Relaxed structures: Sr2NiWO6

In Sr2NiWO6, every Ni atom was replaced by Mn, Fe, Zn or Pd. Each began in the structure of Sr2NiWO6, and the atoms and the lattice relaxed within its symmetry.

Sr2FeWO6 (Fm-3m), spin-polarized, unstable to distortion according to a learned potential, relaxed in r2SCAN (VASP):
{"group": "Fm-3m", "cell": {"a": 7.931}, "sites": [["Fe", "4a", 0, 0, 0], ["O", "24e", 0, 0, 0.2561], ["Sr", "8c", 0.25, 0.25, 0.25], ["W", "4b", 0, 0, 0.5]]}

Sr2PdWO6 (Fm-3m), unstable to distortion according to a learned potential, relaxed in PBEsol (VASP):
{"group": "Fm-3m", "cell": {"a": 8.068}, "sites": [["O", "24e", 0, 0, 0.2628], ["Pd", "4a", 0, 0, 0], ["Sr", "8c", 0.25, 0.25, 0.25], ["W", "4b", 0, 0, 0.5]]}

Sr2PdWO6 (Fm-3m), held on the lattice of Sr2NiWO6, relaxed in r2SCAN (VASP):
{"group": "Fm-3m", "cell": {"a": 7.894}, "sites": [["O", "24e", 0, 0, 0.2611], ["Pd", "4a", 0, 0, 0], ["Sr", "8c", 0.25, 0.25, 0.25], ["W", "4b", 0, 0, 0.5]]}

Sr2PdWO6 (Fm-3m), held on the lattice of Sr2NiWO6, relaxed in PBEsol (VASP):
{"group": "Fm-3m", "cell": {"a": 7.826}, "sites": [["O", "24e", 0, 0, 0.2598], ["Pd", "4a", 0, 0, 0], ["Sr", "8c", 0.25, 0.25, 0.25], ["W", "4b", 0, 0, 0.5]]}
